Relaxed structures: GeFe2O4

Biaxial strain was applied to GeFe2O4 in the (110) plane. Positive strain is tensile. The atoms and the rest of the lattice relaxed, so that the only stress is the imposed one.

GeFe2O4 (Fd-3m), spin-polarized, relaxed in PBEsol (VASP):
{"group": "Fd-3m", "origin": 2, "cell": {"a": 8.342}, "sites": [["Fe", "16d", 0, 0, 0.5], ["Ge", "8a", 0.125, 0.125, 0.125], ["O", "32e", 0.0014, 0.0014, 0.2486]]}

GeFe2O4 (Fd-3m), -1.2% biaxial strain in the (110) plane, spin-polarized, relaxed in PBEsol (VASP):
{"group": "Imma", "cell": {"a": 5.828, "b": 5.987, "c": 8.242}, "sites": [["Fe", "4b", 0, 0, 0.5], ["Fe", "4c", 0.25, 0.25, 0.25], ["Ge", "4e", 0, 0.25, 0.8734], ["O", "8h", 0, 0.0031, 0.7526], ["O", "8i", 0.2495, 0.25, 0.9981]]}

GeFe2O4 (Fd-3m), +1.2% biaxial strain in the (110) plane, spin-polarized, relaxed in PBEsol (VASP):
{"group": "Imma", "cell": {"a": 5.815, "b": 5.97, "c": 8.442}, "sites": [["Fe", "4b", 0, 0, 0.5], ["Fe", "4c", 0.25, 0.25, 0.25], ["Ge", "4e", 0, 0.25, 0.8735], ["O", "8h", 0, 0.005, 0.7511], ["O", "8i", 0.2476, 0.25, 0.9995]]}

GeFe2O4 (Fd-3m), +2.4% biaxial strain in the (110) plane, spin-polarized, relaxed in PBEsol (VASP):
{"group": "Imma", "cell": {"a": 5.739, "b": 6.041, "c": 8.542}, "sites": [["Fe", "4b", 0, 0, 0.5], ["Fe", "4c", 0.25, 0.25, 0.25], ["Ge", "4e", 0, 0.25, 0.8722], ["O", "8h", 0, 0.0068, 0.751], ["O", "8i", 0.2483, 0.25, 0]]}

GeFe2O4 (Fd-3m), +2.4% biaxial strain in the (110) plane, other dimensions held, spin-polarized, relaxed in PBEsol (VASP):
{"group": "Imma", "cell": {"a": 5.899, "b": 6.041, "c": 8.542}, "sites": [["Fe", "4b", 0, 0, 0.5], ["Fe", "4c", 0.25, 0.25, 0.25], ["Ge", "4e", 0, 0.25, 0.8737], ["O", "8h", 0, 0.0051, 0.7517], ["O", "8i", 0.2474, 0.25, 0.9988]]}
